Relaxed structures: Hf2TaS2Se4

Sheets with different numbers of (001) layers were taken from layered Hf2TaS2Se4, stacked as in the bulk. Indices refer to the conventional cell of the ordered crystal (Cm). Each sheet stands free in vacuum, and its atoms and in-plane lattice relaxed.

A sheet of Hf2TaS2Se4 (Cm), 1 layer, relaxed in PBE+D3(BJ) (VASP):
9
Lattice="9.4881 -0.0021 0 -0.676 3.5195 0 0 0 16.2612" pbc="T T F"
Se 2.018 0.388 6.488
Se 4.817 2.75 6.496
S 8.095 1.555 6.655
Ta 6.139 1.179 8.124
Hf 2.723 2.348 8.125
Hf 8.748 3.505 8.125
S 6.709 3.113 9.574
Se 4.148 0.797 9.757
Se 0.663 1.952 9.774

A sheet of Hf2TaS2Se4 (Cm), 2 layers, relaxed in PBE+D3(BJ) (VASP):
18
Lattice="9.473 -0.0012 0 -0.6746 3.5121 0 0 0 22.283" pbc="T T F"
Se 2.006 0.385 6.464
Se 4.816 2.746 6.492
S 8.071 1.55 6.641
Ta 6.131 1.178 8.132
Hf 2.716 2.343 8.1
Hf 8.727 3.497 8.111
S 6.704 3.109 9.586
Se 4.13 0.793 9.736
Se 0.661 1.948 9.748
Se 2.075 0.399 12.544
Se 4.848 2.752 12.533
S 8.124 1.56 12.665
Ta 6.181 1.187 14.146
Hf 8.779 3.507 14.143
Hf 2.77 2.353 14.181
S 6.752 3.118 15.601
Se 4.204 0.808 15.807
Se 0.697 1.955 15.805
